Relaxed structures: Ge2Sb4SeTe7

In Ge2Sb4SeTe7, one Te atom in 14 (site 2 of 7) was replaced by Br or I. All runs used one cell of 28 atoms, in which the atoms and the lattice relaxed.

Ge2Sb4SeTe7 (Pm), relaxed in rev-vdW-DF2 (VASP):
{"group": "Pm", "cell": {"a": 7.34, "b": 4.257, "c": 13.904, "beta": 100.3}, "sites": [["Ge", "1a", 0.569, 0, 0.71], ["Ge", "1b", 0.0718, 0.5, 0.7125], ["Sb", "1a", 0.4337, 0, 0.2804], ["Sb", "1a", 0.992, 0, 0.9954], ["Sb", "1b", 0.509, 0.5, 0.0013], ["Sb", "1b", 0.9159, 0.5, 0.2729], ["Se", "1a", 0.7113, 0, 0.1337], ["Te", "1a", 0.1303, 0, 0.3984], ["Te", "1a", 0.2929, 0, 0.8736], ["Te", "1a", 0.8706, 0, 0.6074], ["Te", "1b", 0.2121, 0.5, 0.1356], ["Te", "1b", 0.3662, 0.5, 0.6054], ["Te", "1b", 0.6387, 0.5, 0.4088], ["Te", "1b", 0.7866, 0.5, 0.8648]]}

Br substituting for Te (site 2 of 7) in Ge2Sb4SeTe7 (Pm), 1 in 14, relaxed in r2SCAN+rVV10 (VASP):
28
Lattice="-7.2749 4.2082 0.0094 -7.2749 -4.2082 0.0094 4.8333 0 14.0333" pbc="T T T"
Sb -0.055 0 0.037
Se -2.416 0 1.824
Te -6.052 -2.08 1.871
Te -6.052 2.08 1.871
Se -9.753 0 2.217
Sb -8.579 -2.055 3.739
Sb -8.579 2.055 3.739
Sb -12.023 0 3.876
Sb -4.804 0 3.925
Te -7.3 0 5.488
Br -0.091 0 5.486
Te -3.626 -2.117 5.634
Te -3.626 2.117 5.634
Te -6.065 -2.101 8.632
Te -9.687 0 8.649
Te -6.065 2.101 8.632
Te -2.437 0 8.654
Ge -1.217 -2.105 10.038
Ge 2.414 0 10.014
Ge -1.217 2.105 10.038
Ge -4.868 0 10.059
Te -3.617 -2.138 12.169
Te -3.617 2.138 12.169
Te -7.305 0 12.304
Te 0.012 0 12.264
Sb -6.017 -2.118 13.945
Sb -2.535 0 13.911
Sb -6.017 2.118 13.945

Br substituting for Te (site 2 of 7) in Ge2Sb4SeTe7 (Pm), 1 in 14, relaxed in rev-vdW-DF2 (VASP):
28
Lattice="-7.3237 4.2413 0.0124 -7.3237 -4.2413 0.0124 4.8596 0 13.8139" pbc="T T T"
Sb -0.047 0 0.018
Se -2.454 0 1.833
Te -6.091 -2.097 1.877
Te -6.091 2.097 1.877
Se -9.809 0 2.15
Sb -8.647 -2.065 3.743
Sb -8.647 2.065 3.743
Sb -12.101 0 3.862
Sb -4.832 0 3.923
Br -0.068 0 5.446
Te -7.359 0 5.511
Te -3.645 -2.136 5.646
Te -3.645 2.136 5.646
Te -6.114 -2.112 8.403
Te -9.758 0 8.422
Te -2.467 0 8.432
Te -6.114 2.112 8.403
Ge -1.225 -2.118 9.837
Ge 2.42 0 9.799
Ge -1.225 2.118 9.837
Ge -4.911 0 9.86
Te -3.658 -2.155 11.957
Te -0.002 0 12.043
Te -3.658 2.155 11.957
Te -7.362 0 12.09
Sb -2.543 0 13.71
Sb -6.058 -2.136 13.767
Sb -6.058 2.136 13.767

I substituting for Te (site 2 of 7) in Ge2Sb4SeTe7 (Pm), 1 in 14, relaxed in r2SCAN+rVV10 (VASP):
28
Lattice="-7.3001 4.2595 0.0169 -7.3001 -4.2595 0.0169 4.8358 0 13.9372" pbc="T T T"
Sb -0.051 0 0.021
Se -2.447 0 1.819
Te -6.08 -2.108 1.856
Te -6.08 2.108 1.856
Se -9.771 0 2.078
Sb -8.641 -2.052 3.671
Sb -8.641 2.052 3.671
Sb -12.05 0 3.768
Sb -4.827 0 3.862
Te -7.354 0 5.412
Te -3.648 -2.149 5.548
I -0.036 0 5.549
Te -3.648 2.149 5.548
Te -6.094 -2.109 8.641
Te -9.733 0 8.616
Te -6.094 2.109 8.641
Te -2.448 0 8.658
Ge -1.233 -2.148 10.013
Ge 2.428 0 9.971
Ge -1.233 2.148 10.013
Ge -4.886 0 10.066
Te -3.667 -2.159 12.119
Te -3.667 2.159 12.119
Te -0.002 0 12.169
Te -7.328 0 12.263
Sb -2.489 0 13.786
Sb -6.071 -2.162 13.898
Sb -6.071 2.162 13.898

I substituting for Te (site 2 of 7) in Ge2Sb4SeTe7 (Pm), 1 in 14, relaxed in rev-vdW-DF2 (VASP):
28
Lattice="-7.3466 4.2701 0.0163 -7.3466 -4.2701 0.0163 4.8675 0 13.7777" pbc="T T T"
Sb -0.052 0 0.034
Se -2.464 0 1.833
Te -6.114 -2.112 1.869
Te -6.114 2.112 1.869
Se -9.828 0 2.049
Sb -8.69 -2.059 3.688
Sb -8.69 2.059 3.688
Sb -12.108 0 3.795
Sb -4.849 0 3.908
Te -7.4 0 5.469
Te -3.662 -2.157 5.604
I -0.054 0 5.563
Te -3.662 2.157 5.604
Te -6.128 -2.106 8.43
Te -9.795 0 8.407
Te -6.128 2.106 8.43
Te -2.5 0 8.454
Ge -1.242 -2.145 9.826
Ge 2.43 0 9.794
Ge -1.242 2.145 9.826
Ge -4.935 0 9.906
Te -3.679 -2.168 11.944
Te -3.679 2.168 11.944
Te 0.003 0 11.992
Te -7.388 0 12.079
Sb -6.098 -2.161 13.729
Sb -2.529 0 13.656
Sb -6.098 2.161 13.729
